Tetragonal MgCo3Al2 from first principles

The starting structure is a calculated one from the Alexandria database (agm005790662).

The geometry is from r2SCAN (our DFT code, 500 eV cutoff) under symmetry constraints. Values from PBEsol (our DFT code) follow a separate relaxation.

Computing times, on virtual CPUs of a shared AMD EPYC server
Method | k-points | One run
r2SCAN (our DFT code) | 14×14×5 | 45 s on 1 CPU
PBEsol (our DFT code) | 14×14×5 | 31 s on 1 CPU
SCAN+rVV10 (VASP) | 14×14×5 | not given
SCAN (VASP) | 14×14×5 | not given
HSE06 (our DFT code) | 11×11×4 | 52 s on 4 CPUs
HISS (our DFT code) | 11×11×4 | 52 s on 4 CPUs
PBEsol+DMFT (w2dynamics) | 18×18×6 | not given
One run is the wall time to compute the 6-atom cell from scratch, at fixed geometry with those k-points, plus any analysis of its bands, orbitals and charges, which differs between methods. DMFT's k-points and times are for primitive cells, which can have fewer atoms, and one run covers its bands and all the iterations of its loop.

The properties listed below are for a state with no moment on Co. The plasma energy is the unscreened one, from the bands' slopes on the Fermi surface, which was sampled on a fine grid of its own, and not on the k-mesh. It is not the plasmon's energy, which is shifted by transitions between bands. Among metals that have been measured, Drude fits to optical data mostly come within 10% of such values for simple and noble metals. They are up to about 40% lower for transition metals and their compounds, and lower still for strongly correlated ones. The mean over directions is a root mean square. The resistivity is only the part that phonons cause in a perfect, ordered crystal, by the Boltzmann equation with harmonic phonons and no thermal expansion. In tests, half of 74 compounds measured 1.1 to 2 times r2SCAN's value, or 1.2 to 2.1 times PBEsol's, in part from their defects. A quarter measured more, carbides often several times as much, and a few about a third less than was computed. The mean over directions is the inverse of the mean conductivity, and is near a polycrystal's value.

Property | r2SCAN | PBEsol
Formation energy (eV/atom) | −0.263 | −0.348
Volume per atom (Å³) | 11.90 | 11.88
Resistivity from phonons at 300 K (mean over directions), in μΩ cm | 3.68 | 4.44
Drude plasma energy (mean over directions), in eV | 4.49 | 4.23

It has no band gap in r2SCAN, and the states at the Fermi level are mainly Co d. It has none in HSE06 or HISS either. Dynamical mean-field theory (PBEsol+DMFT in w2dynamics; U = 7.3 eV and J = 0.88 eV on Co d) describes the paramagnet at 600 K. Such results depend on U and J. The paramagnet is a Fermi liquid. It has a mass enhancement of 1.4 and no large unscreened d moment.

At 0 K, r2SCAN finds no imaginary vibration in a supercell of 300 atoms.

The crystal is tetragonal (P4/mmm). Its primitive cell in POSCAR format:
MgCo3Al2
1.0
2.8593 0 0
0 2.8593 0
0 0 8.7347
Mg Al Co
1 2 3
Direct
0 0 0
0 0 0.3364
0 0 0.6636
0.5 0.5 0.5
0.5 0.5 0.1853
0.5 0.5 0.8147